Relaxed structures: AlTaO4

Biaxial strain was applied to AlTaO4 in the (100) plane. Positive strain is tensile. The atoms and the rest of the lattice relaxed, so that the only stress is the imposed one.

AlTaO4 (Pbcn), -1% biaxial strain in the (100) plane, relaxed in PBE (VASP):
{"group": "Pbcn", "cell": {"a": 4.552, "b": 11.279, "c": 4.757}, "sites": [["Al", "4c", 0, 0.4348, 0.25], ["O", "8d", 0.2252, 0.3124, 0.0805], ["O", "8d", 0.2327, 0.4428, 0.5766], ["Ta", "4c", 0, 0.1679, 0.25]]}

AlTaO4 (Pbcn), -2% biaxial strain in the (100) plane, relaxed in PBE (VASP):
{"group": "Pbcn", "cell": {"a": 4.594, "b": 11.165, "c": 4.709}, "sites": [["Al", "4c", 0, 0.4345, 0.25], ["O", "8d", 0.2246, 0.3122, 0.0803], ["O", "8d", 0.2323, 0.4433, 0.5758], ["Ta", "4c", 0, 0.1671, 0.25]]}

AlTaO4 (Pbcn), -3% biaxial strain in the (100) plane, relaxed in PBE (VASP):
{"group": "Pbcn", "cell": {"a": 4.637, "b": 11.051, "c": 4.661}, "sites": [["Al", "4c", 0, 0.4342, 0.25], ["O", "8d", 0.2239, 0.3118, 0.0799], ["O", "8d", 0.232, 0.4439, 0.5749], ["Ta", "4c", 0, 0.1662, 0.25]]}

AlTaO4 (Pbcn), -3% biaxial strain in the (100) plane, other dimensions held, relaxed in PBE (VASP):
{"group": "Pbcn", "cell": {"a": 4.511, "b": 11.051, "c": 4.661}, "sites": [["Al", "4c", 0, 0.4345, 0.25], ["O", "8d", 0.2279, 0.3123, 0.0833], ["O", "8d", 0.2325, 0.4444, 0.5743], ["Ta", "4c", 0, 0.1667, 0.25]]}
